Trigonal RuIrNiAl from first principles

The starting structure is that of RuAl (Pm-3m), with 1/2 of the Ru replaced by Ni and 1/2 of the Al replaced by Ir in one ordered arrangement.

How was it computed?
PBE: plane-wave DFT (VASP), gave the structure
SevenNet-l3i5: machine-learned potential, relaxed for itself

Computing times, on virtual CPUs of a shared server
Method | k-points | One run
PBE (VASP) | 10×10×10 | 1.9 min on 8 CPUs
r2SCAN (VASP) | 10×10×10 | 10 min on 6 CPUs
SevenNet-l3i5 | n/a | under 1 s on 1 CPU
One run is the wall time to compute the 8-atom cell from scratch, at fixed geometry with those k-points, plus any analysis of its bands, orbitals and charges, which differs between methods.

A machine-learned potential finds that this structure, once disturbed, distorts and gains at least 139 meV per atom. The density of states is a broadened average over interpolated bands, and can be 20% or more from the value at the Fermi level itself. The properties listed below are for a state with no moment on Ni.

What does the calculation predict?
Method | Formation energy (eV/atom) | Volume per atom (Å³) | Density of states at E_F (states/eV per atom)
PBE | −0.137 | 13.60 | 1.18
SevenNet-l3i5 | −0.229 | 13.43 | n/a

It has no band gap in PBE, and the states at the Fermi level are mainly Ir d, Ru d and Ni d.

What is known of its stability?
At 0 K, SevenNet-l3i5 finds almost no stiffness against one strain.

Where are the atoms?
The crystal is trigonal (R3m). Its primitive cell in extended XYZ format, in Å:
8
Lattice="-4.2662 0 0 2.1331 -3.6946 0 2.1331 1.2315 6.9006" pbc="T T T"
Al 0 0 0.088
Al 0 -2.463 1.886
Ni 0 0 2.351
Ni -2.133 -1.232 0.804
Ru 2.133 -1.232 6.068
Ru 0 -2.463 4.554
Ir 0 0 4.93
Ir 2.133 -1.232 3.472